Relaxed structures: Cs4Pb4I3Cl9

Biaxial strain was applied to Cs4Pb4I3Cl9 in the (100) plane. Positive strain is tensile. Indices refer to the conventional cell of the ordered crystal (Pm). The atoms and the rest of the lattice relaxed, so that the only stress is the imposed one.

Cs4Pb4I3Cl9 (Pm), +1% biaxial strain in the (100) plane, relaxed in r2SCAN (VASP):
{"group": "Pm", "cell": {"a": 9.463, "b": 4.594, "c": 17.372, "beta": 91.81}, "sites": [["Cl", "1a", 0.1843, 0, 0.964], ["Cl", "1a", 0.2964, 0, 0.3013], ["Cl", "1a", 0.5484, 0, 0.8914], ["Cl", "1a", 0.6478, 0, 0.4959], ["Cl", "1a", 0.7821, 0, 0.2116], ["Cl", "1b", 0.2131, 0.5, 0.7815], ["Cl", "1b", 0.3357, 0.5, 0.4985], ["Cl", "1b", 0.7032, 0.5, 0.6994], ["Cl", "1b", 0.9745, 0.5, 0.4013], ["Cs", "1a", 0.4267, 0, 0.6767], ["Cs", "1a", 0.9112, 0, 0.8219], ["Cs", "1b", 0.0652, 0.5, 0.2045], ["Cs", "1b", 0.5872, 0.5, 0.3321], ["I", "1a", 0.0294, 0, 0.614], ["I", "1b", 0.4379, 0.5, 0.1163], ["I", "1b", 0.8675, 0.5, 0.0069], ["Pb", "1a", 0.1741, 0, 0.4423], ["Pb", "1a", 0.6593, 0, 0.0639], ["Pb", "1b", 0.3457, 0.5, 0.9224], ["Pb", "1b", 0.8101, 0.5, 0.554]]}

Cs4Pb4I3Cl9 (Pm), +1% biaxial strain in the (100) plane, relaxed in PBEsol (VASP):
{"group": "Pm", "cell": {"a": 9.305, "b": 4.536, "c": 17.122, "beta": 91.66}, "sites": [["Cl", "1a", 0.1803, 0, 0.9652], ["Cl", "1a", 0.2965, 0, 0.2985], ["Cl", "1a", 0.5496, 0, 0.8937], ["Cl", "1a", 0.6476, 0, 0.495], ["Cl", "1a", 0.7822, 0, 0.2133], ["Cl", "1b", 0.2117, 0.5, 0.7797], ["Cl", "1b", 0.3379, 0.5, 0.4984], ["Cl", "1b", 0.7037, 0.5, 0.7012], ["Cl", "1b", 0.9743, 0.5, 0.4017], ["Cs", "1a", 0.4281, 0, 0.6775], ["Cs", "1a", 0.9122, 0, 0.8215], ["Cs", "1b", 0.0629, 0.5, 0.2051], ["Cs", "1b", 0.5848, 0.5, 0.3309], ["I", "1a", 0.0317, 0, 0.6143], ["I", "1b", 0.4356, 0.5, 0.1152], ["I", "1b", 0.8706, 0.5, 0.0064], ["Pb", "1a", 0.1746, 0, 0.4421], ["Pb", "1a", 0.6601, 0, 0.0636], ["Pb", "1b", 0.3445, 0.5, 0.9231], ["Pb", "1b", 0.8111, 0.5, 0.5536]]}

Cs4Pb4I3Cl9 (Pm), +2% biaxial strain in the (100) plane, relaxed in r2SCAN (VASP):
{"group": "Pm", "cell": {"a": 9.364, "b": 4.64, "c": 17.544, "beta": 91.9}, "sites": [["Cl", "1a", 0.1858, 0, 0.9616], ["Cl", "1a", 0.2956, 0, 0.3026], ["Cl", "1a", 0.5509, 0, 0.892], ["Cl", "1a", 0.6476, 0, 0.4958], ["Cl", "1a", 0.7808, 0, 0.211], ["Cl", "1b", 0.2139, 0.5, 0.7821], ["Cl", "1b", 0.3357, 0.5, 0.4972], ["Cl", "1b", 0.7033, 0.5, 0.6987], ["Cl", "1b", 0.9729, 0.5, 0.4024], ["Cs", "1a", 0.4269, 0, 0.6781], ["Cs", "1a", 0.9115, 0, 0.8214], ["Cs", "1b", 0.0641, 0.5, 0.2066], ["Cs", "1b", 0.5869, 0.5, 0.3317], ["I", "1a", 0.0287, 0, 0.6133], ["I", "1b", 0.4369, 0.5, 0.115], ["I", "1b", 0.869, 0.5, 0.0081], ["Pb", "1a", 0.1742, 0, 0.4428], ["Pb", "1a", 0.6599, 0, 0.0639], ["Pb", "1b", 0.3471, 0.5, 0.9221], ["Pb", "1b", 0.8084, 0.5, 0.5536]]}

Cs4Pb4I3Cl9 (Pm), +2% biaxial strain in the (100) plane, relaxed in PBEsol (VASP):
{"group": "Pm", "cell": {"a": 9.208, "b": 4.581, "c": 17.292, "beta": 91.71}, "sites": [["Cl", "1a", 0.1815, 0, 0.963], ["Cl", "1a", 0.2957, 0, 0.2997], ["Cl", "1a", 0.5519, 0, 0.8945], ["Cl", "1a", 0.6473, 0, 0.4951], ["Cl", "1a", 0.7811, 0, 0.2127], ["Cl", "1b", 0.2126, 0.5, 0.7806], ["Cl", "1b", 0.3379, 0.5, 0.4967], ["Cl", "1b", 0.7037, 0.5, 0.7004], ["Cl", "1b", 0.9726, 0.5, 0.4027], ["Cs", "1a", 0.4282, 0, 0.6791], ["Cs", "1a", 0.9125, 0, 0.821], ["Cs", "1b", 0.0621, 0.5, 0.2069], ["Cs", "1b", 0.5846, 0.5, 0.3305], ["I", "1a", 0.0309, 0, 0.6135], ["I", "1b", 0.4349, 0.5, 0.1139], ["I", "1b", 0.8721, 0.5, 0.0076], ["Pb", "1a", 0.1745, 0, 0.4424], ["Pb", "1a", 0.6609, 0, 0.0635], ["Pb", "1b", 0.3458, 0.5, 0.9231], ["Pb", "1b", 0.8094, 0.5, 0.5532]]}

Cs4Pb4I3Cl9 (Pm), +3% biaxial strain in the (100) plane, relaxed in r2SCAN (VASP):
{"group": "Pm", "cell": {"a": 9.27, "b": 4.685, "c": 17.716, "beta": 91.97}, "sites": [["Cl", "1a", 0.187, 0, 0.9596], ["Cl", "1a", 0.2946, 0, 0.3035], ["Cl", "1a", 0.553, 0, 0.8926], ["Cl", "1a", 0.6473, 0, 0.4962], ["Cl", "1a", 0.7795, 0, 0.2105], ["Cl", "1b", 0.2149, 0.5, 0.7829], ["Cl", "1b", 0.3357, 0.5, 0.4952], ["Cl", "1b", 0.7037, 0.5, 0.6978], ["Cl", "1b", 0.971, 0.5, 0.4033], ["Cs", "1a", 0.4274, 0, 0.6801], ["Cs", "1a", 0.9122, 0, 0.8207], ["Cs", "1b", 0.063, 0.5, 0.2085], ["Cs", "1b", 0.5864, 0.5, 0.3314], ["I", "1a", 0.0286, 0, 0.6124], ["I", "1b", 0.4357, 0.5, 0.1139], ["I", "1b", 0.8701, 0.5, 0.0093], ["Pb", "1a", 0.1742, 0, 0.4431], ["Pb", "1a", 0.6604, 0, 0.0639], ["Pb", "1b", 0.3484, 0.5, 0.9221], ["Pb", "1b", 0.807, 0.5, 0.5532]]}

Cs4Pb4I3Cl9 (Pm), +3% biaxial strain in the (100) plane, relaxed in PBEsol (VASP):
{"group": "Pm", "cell": {"a": 9.113, "b": 4.626, "c": 17.461, "beta": 91.72}, "sites": [["Cl", "1a", 0.1823, 0, 0.961], ["Cl", "1a", 0.2948, 0, 0.3003], ["Cl", "1a", 0.5539, 0, 0.8955], ["Cl", "1a", 0.6468, 0, 0.4961], ["Cl", "1a", 0.7797, 0, 0.2121], ["Cl", "1b", 0.2134, 0.5, 0.7815], ["Cl", "1b", 0.3378, 0.5, 0.494], ["Cl", "1b", 0.7045, 0.5, 0.6999], ["Cl", "1b", 0.9703, 0.5, 0.4035], ["Cs", "1a", 0.4287, 0, 0.6815], ["Cs", "1a", 0.9134, 0, 0.8202], ["Cs", "1b", 0.0611, 0.5, 0.2086], ["Cs", "1b", 0.5843, 0.5, 0.3301], ["I", "1a", 0.0309, 0, 0.6123], ["I", "1b", 0.4339, 0.5, 0.1126], ["I", "1b", 0.8735, 0.5, 0.0087], ["Pb", "1a", 0.1744, 0, 0.4423], ["Pb", "1a", 0.6617, 0, 0.0634], ["Pb", "1b", 0.3467, 0.5, 0.9232], ["Pb", "1b", 0.8079, 0.5, 0.553]]}

Cs4Pb4I3Cl9 (Pm), +3% biaxial strain in the (100) plane, other dimensions held, relaxed in r2SCAN (VASP):
{"group": "Pm", "cell": {"a": 9.564, "b": 4.685, "c": 17.716, "beta": 91.76}, "sites": [["Cl", "1a", 0.1853, 0, 0.9579], ["Cl", "1a", 0.2897, 0, 0.3029], ["Cl", "1a", 0.5483, 0, 0.8958], ["Cl", "1a", 0.6548, 0, 0.4984], ["Cl", "1a", 0.7778, 0, 0.2109], ["Cl", "1b", 0.2223, 0.5, 0.7819], ["Cl", "1b", 0.3336, 0.5, 0.4923], ["Cl", "1b", 0.7057, 0.5, 0.697], ["Cl", "1b", 0.9753, 0.5, 0.4036], ["Cs", "1a", 0.4297, 0, 0.6781], ["Cs", "1a", 0.9117, 0, 0.8217], ["Cs", "1b", 0.0604, 0.5, 0.2076], ["Cs", "1b", 0.582, 0.5, 0.332], ["I", "1a", 0.0304, 0, 0.6131], ["I", "1b", 0.4382, 0.5, 0.114], ["I", "1b", 0.8643, 0.5, 0.0094], ["Pb", "1a", 0.1726, 0, 0.4422], ["Pb", "1a", 0.6588, 0, 0.0648], ["Pb", "1b", 0.3457, 0.5, 0.9221], ["Pb", "1b", 0.8133, 0.5, 0.5542]]}

Cs4Pb4I3Cl9 (Pm), +3% biaxial strain in the (100) plane, other dimensions held, relaxed in PBEsol (VASP):
{"group": "Pm", "cell": {"a": 9.408, "b": 4.626, "c": 17.461, "beta": 91.62}, "sites": [["Cl", "1a", 0.1815, 0, 0.9592], ["Cl", "1a", 0.2895, 0, 0.3001], ["Cl", "1a", 0.549, 0, 0.8986], ["Cl", "1a", 0.6546, 0, 0.4975], ["Cl", "1a", 0.7784, 0, 0.2127], ["Cl", "1b", 0.2217, 0.5, 0.7804], ["Cl", "1b", 0.3352, 0.5, 0.4919], ["Cl", "1b", 0.7056, 0.5, 0.6987], ["Cl", "1b", 0.975, 0.5, 0.4042], ["Cs", "1a", 0.4308, 0, 0.6792], ["Cs", "1a", 0.9136, 0, 0.8209], ["Cs", "1b", 0.0581, 0.5, 0.2082], ["Cs", "1b", 0.5791, 0.5, 0.3304], ["I", "1a", 0.032, 0, 0.613], ["I", "1b", 0.4371, 0.5, 0.1127], ["I", "1b", 0.8675, 0.5, 0.0089], ["Pb", "1a", 0.1726, 0, 0.442], ["Pb", "1a", 0.6601, 0, 0.0644], ["Pb", "1b", 0.3447, 0.5, 0.9233], ["Pb", "1b", 0.8138, 0.5, 0.5537]]}
